Relaxed structures: TiPt3Se8

One point defect at a time was put into TiPt3Se8: Pt vacancy (site 2 of 2); Ti-on-Pt antisite (site 2 of 2); F interstitial. The perfect cell has 36 atoms. Its lattice was held, and the atoms relaxed.

TiPt3Se8 (P-3m1), relaxed in r2SCAN+D3(BJ):
{"group": "P-3m1", "cell": {"a": 3.687, "c": 21.868}, "sites": [["Pt", "1a", 0, 0, 0], ["Pt", "2c", 0, 0, 0.2435], ["Se", "2d", "1/3", "2/3", 0.0602], ["Se", "2d", "1/3", "2/3", 0.3039], ["Se", "2d", "1/3", "2/3", 0.5668], ["Se", "2d", "1/3", "2/3", 0.8166], ["Ti", "1b", 0, 0, 0.5]]}

TiPt3Se8 (P-3m1), relaxed in rVV10:
{"group": "P-3m1", "cell": {"a": 3.772, "c": 21.684}, "sites": [["Pt", "1a", 0, 0, 0], ["Pt", "2c", 0, 0, 0.2437], ["Se", "2d", "1/3", "2/3", 0.062], ["Se", "2d", "1/3", "2/3", 0.3058], ["Se", "2d", "1/3", "2/3", 0.568], ["Se", "2d", "1/3", "2/3", 0.8181], ["Ti", "1b", 0, 0, 0.5]]}

A neutral Pt vacancy (site 2 of 2) in TiPt3Se8 (P-3m1), 36-atom cell, relaxed in r2SCAN+D3(BJ):
35
Lattice="5.5308 3.1932 0 0 -6.3864 0 0 0 -21.8679" pbc="T T T"
Pt 2.016 -3.095 -21.839
Pt 0.182 0.105 -21.84
Pt 3.859 0.1 -21.839
Se 0.168 -4.146 -20.507
Se 2.024 -0.975 -20.507
Se 3.872 2.236 -20.511
Se 2.01 1.16 -18.156
Se 3.954 -2.228 -17.548
Se 0.047 -1.848 -17.548
Pt 1.808 -3.33 -16.604
Pt 3.551 0.037 -16.604
Se 5.301 -1.45 -15.625
Se 1.395 -1.071 -15.625
Se 3.294 1.902 -15.048
Se 3.529 -2.211 -12.438
Se 1.697 0.98 -12.391
Se 5.38 0.969 -12.438
Ti 5.373 3.102 -10.994
Ti 1.685 -3.29 -10.94
Ti 3.524 -0.089 -10.94
Se 1.697 -1.153 -9.505
Se 5.381 -1.148 -9.505
Se 3.558 2.054 -9.5
Se 0.055 -2.096 -6.629
Se 3.743 -2.097 -6.629
Se 1.901 1.097 -6.632
Pt 1.902 -3.16 -5.307
Pt 0.06 0.034 -5.308
Pt 3.746 0.034 -5.307
Se 0.062 -4.221 -3.994
Se 1.906 -1.029 -3.994
Se 3.75 2.165 -3.996
Se 0.171 -2.023 -1.271
Se 3.864 -2.034 -1.271
Se 2.03 1.172 -1.305

A neutral Pt vacancy (site 2 of 2) in TiPt3Se8 (P-3m1), 36-atom cell, relaxed in rVV10:
35
Lattice="5.6577 3.2665 0 0 -6.533 0 0 0 -21.6836" pbc="T T T"
Pt 1.985 -3.208 -21.655
Pt 0.114 0.066 -21.651
Pt 3.872 0.057 -21.655
Se 0.097 -4.283 -20.294
Se 1.997 -1.042 -20.294
Se 3.874 2.236 -20.282
Se 2.034 1.174 -18.004
Se 4.026 -2.276 -17.457
Se 0.042 -1.909 -17.457
Pt 1.857 -3.383 -16.456
Pt 3.657 0.033 -16.456
Se 5.467 -1.442 -15.426
Se 1.484 -1.077 -15.426
Se 3.44 1.986 -14.912
Se 3.682 -2.219 -12.363
Se 5.578 1.032 -12.363
Se 1.817 1.049 -12.32
Ti 1.777 -3.329 -10.852
Ti 3.664 -0.064 -10.852
Ti 5.54 3.198 -10.918
Se 1.804 -1.134 -9.403
Se 5.578 -1.138 -9.403
Se 3.71 2.142 -9.395
Se 3.822 -2.15 -6.613
Se 0.049 -2.148 -6.613
Se 1.937 1.118 -6.617
Pt 1.937 -3.237 -5.266
Pt 0.053 0.03 -5.266
Pt 3.823 0.029 -5.266
Se 0.054 -4.324 -3.926
Se 1.94 -1.058 -3.926
Se 3.823 2.207 -3.925
Se 0.102 -2.107 -1.295
Se 3.885 -2.125 -1.295
Se 2.008 1.159 -1.335

A neutral Ti-on-Pt antisite (site 2 of 2) in TiPt3Se8 (P-3m1), 36-atom cell, relaxed in r2SCAN+D3(BJ):
{"group": "P31m", "cell": {"a": 6.386, "c": 21.868}, "sites": [["Pt", "1a", 0, 0, 0.0044], ["Pt", "1a", 0, 0, 0.2429], ["Pt", "2b", "1/3", "2/3", 0.0035], ["Pt", "2b", "1/3", "2/3", 0.2428], ["Pt", "2b", "1/3", "2/3", 0.7574], ["Se", "3c", 0, 0.3328, 0.5631], ["Se", "3c", 0, 0.3334, 0.3032], ["Se", "3c", 0, 0.3343, 0.0638], ["Se", "3c", 0, 0.3363, 0.8203], ["Se", "3c", 0, 0.6597, 0.6935], ["Se", "3c", 0, 0.6665, 0.4298], ["Se", "3c", 0, 0.6667, 0.183], ["Se", "3c", 0, 0.6684, 0.9435], ["Ti", "1a", 0, 0, 0.4972], ["Ti", "1a", 0, 0, 0.7551], ["Ti", "2b", "1/3", "2/3", 0.4962]]}

A neutral Ti-on-Pt antisite (site 2 of 2) in TiPt3Se8 (P-3m1), 36-atom cell, relaxed in rVV10:
{"group": "P31m", "cell": {"a": 6.533, "c": 21.684}, "sites": [["Pt", "1a", 0, 0, 0.0034], ["Pt", "1a", 0, 0, 0.2431], ["Pt", "2b", "1/3", "2/3", 0.0026], ["Pt", "2b", "1/3", "2/3", 0.2432], ["Pt", "2b", "1/3", "2/3", 0.7581], ["Se", "3c", 0, 0.3328, 0.5645], ["Se", "3c", 0, 0.3332, 0.8221], ["Se", "3c", 0, 0.3333, 0.3051], ["Se", "3c", 0, 0.3341, 0.0646], ["Se", "3c", 0, 0.6621, 0.6925], ["Se", "3c", 0, 0.6666, 0.429], ["Se", "3c", 0, 0.6666, 0.1816], ["Se", "3c", 0, 0.6684, 0.9409], ["Ti", "1a", 0, 0, 0.4981], ["Ti", "1a", 0, 0, 0.7543], ["Ti", "2b", "1/3", "2/3", 0.4964]]}

A neutral F interstitial in TiPt3Se8 (P-3m1), 36-atom cell, relaxed in r2SCAN+D3(BJ):
{"group": "P31m", "cell": {"a": 6.386, "c": 21.868}, "sites": [["F", "1a", 0, 0, 0.3929], ["Pt", "1a", 0, 0, 0.2392], ["Pt", "1a", 0, 0, 0.7564], ["Pt", "1a", 0, 0, 0.9979], ["Pt", "2b", "1/3", "2/3", 0.2389], ["Pt", "2b", "1/3", "2/3", 0.7567], ["Pt", "2b", "1/3", "2/3", 0.9979], ["Se", "3c", 0, 0.3099, 0.5695], ["Se", "3c", 0, 0.333, 0.8166], ["Se", "3c", 0, 0.3334, 0.0581], ["Se", "3c", 0, 0.3343, 0.2996], ["Se", "3c", 0, 0.6171, 0.4409], ["Se", "3c", 0, 0.6663, 0.696], ["Se", "3c", 0, 0.6667, 0.9377], ["Se", "3c", 0, 0.6673, 0.1791], ["Ti", "1a", 0, 0, 0.4777], ["Ti", "2b", "1/3", "2/3", 0.5127]]}

A neutral F interstitial in TiPt3Se8 (P-3m1), 36-atom cell, relaxed in rVV10:
{"group": "P31m", "cell": {"a": 6.533, "c": 21.684}, "sites": [["F", "1a", 0, 0, 0.3915], ["Pt", "1a", 0, 0, 0.2389], ["Pt", "1a", 0, 0, 0.757], ["Pt", "1a", 0, 0, 0.998], ["Pt", "2b", "1/3", "2/3", 0.2388], ["Pt", "2b", "1/3", "2/3", 0.7571], ["Pt", "2b", "1/3", "2/3", 0.998], ["Se", "3c", 0, 0.3116, 0.5704], ["Se", "3c", 0, 0.3333, 0.8186], ["Se", "3c", 0, 0.3334, 0.0599], ["Se", "3c", 0, 0.3345, 0.301], ["Se", "3c", 0, 0.6177, 0.4395], ["Se", "3c", 0, 0.6667, 0.6948], ["Se", "3c", 0, 0.6668, 0.9361], ["Se", "3c", 0, 0.6672, 0.1773], ["Ti", "1a", 0, 0, 0.4777], ["Ti", "2b", "1/3", "2/3", 0.5125]]}
